Relaxed structures: NbMoAs2

Films of NbMoAs2 with (11-20) faces were cut to different thicknesses. Each has the bulk's composition, and bare surfaces. The in-plane lattice was held at the bulk's, and all atoms relaxed.

NbMoAs2 (P-6m2), relaxed in PBEsol (VASP):
{"group": "P-6m2", "cell": {"a": 3.167, "c": 7.52}, "sites": [["As", "2g", 0, 0, 0.2393], ["Mo", "1c", "1/3", "2/3", 0], ["Nb", "1f", "2/3", "1/3", 0.5]]}

The (11-20) surface of NbMoAs2 (P-6m2), 4.8 Å film, relaxed in PBEsol (VASP):
12
Lattice="7.5205 0 0 0 5.4846 0 0 0 16.1694" pbc="T T F"
As 1.728 2.803 6.227
As 5.792 2.803 6.227
Nb 3.76 4.122 6.758
Mo 0 1.181 6.947
Nb 3.76 1.848 8.085
Mo 0 3.834 8.085
As 1.928 5.447 8.085
As 5.593 5.447 8.085
Mo 0 1.181 9.222
Nb 3.76 4.122 9.412
As 1.728 2.803 9.943
As 5.792 2.803 9.943

The (11-20) surface of NbMoAs2 (P-6m2), 6.3 Å film, relaxed in PBEsol (VASP):
16
Lattice="7.5205 0 0 0 5.4846 0 0 0 17.7541" pbc="T T F"
As 1.72 2.692 6.269
As 5.8 2.692 6.269
Nb 3.76 4.038 6.395
Mo 0 1.317 7.394
As 2.107 5.373 7.81
As 5.414 5.373 7.81
Nb 3.76 1.857 8.029
Mo 0 4.083 8.041
Mo 0 1.34 9.713
Nb 3.76 4.6 9.725
As 2.107 2.63 9.944
As 5.414 2.63 9.944
Mo 0 4.059 10.36
Nb 3.76 1.295 11.359
As 1.72 5.434 11.485
As 5.8 5.434 11.485

The (11-20) surface of NbMoAs2 (P-6m2), 7.9 Å film, relaxed in PBEsol (VASP):
20
Lattice="7.5205 0 0 0 5.4846 0 0 0 19.3387" pbc="T T F"
As 1.889 2.762 6.09
As 5.631 2.762 6.09
Nb 3.76 4.215 6.755
Mo 0 1.454 6.896
Nb 3.76 1.856 8.019
As 1.785 5.43 8.034
As 5.736 5.43 8.034
Mo 0 3.489 8.168
Mo 0 0.95 9.669
As 1.904 2.724 9.669
As 5.616 2.724 9.669
Nb 3.76 4.619 9.669
Mo 0 3.489 11.17
Nb 3.76 1.856 11.32
As 1.785 5.43 11.305
As 5.736 5.43 11.305
Mo 0 1.454 12.442
Nb 3.76 4.215 12.583
As 1.889 2.762 13.248
As 5.631 2.762 13.248

The (11-20) surface of NbMoAs2 (P-6m2), 9.5 Å film, relaxed in PBEsol (VASP):
24
Lattice="7.5205 0 0 0 5.4846 0 0 0 20.9234" pbc="T T F"
As 1.894 2.773 6.095
As 5.627 2.773 6.095
Nb 3.76 4.244 6.702
Mo 0 1.504 6.95
Nb 3.76 1.834 8.014
As 1.806 5.44 8.001
As 5.714 5.44 8.001
Mo 0 3.541 8.201
Nb 3.76 4.6 9.624
Mo 0 0.872 9.723
As 1.858 2.686 9.697
As 5.662 2.686 9.697
Mo 0 3.614 11.2
As 1.858 5.429 11.227
As 5.662 5.429 11.227
Nb 3.76 1.858 11.299
Mo 0 0.798 12.722
As 1.806 2.698 12.922
As 5.714 2.698 12.922
Nb 3.76 4.576 12.909
Mo 0 4.246 13.973
Nb 3.76 1.502 14.221
As 1.894 0.031 14.829
As 5.627 0.031 14.829
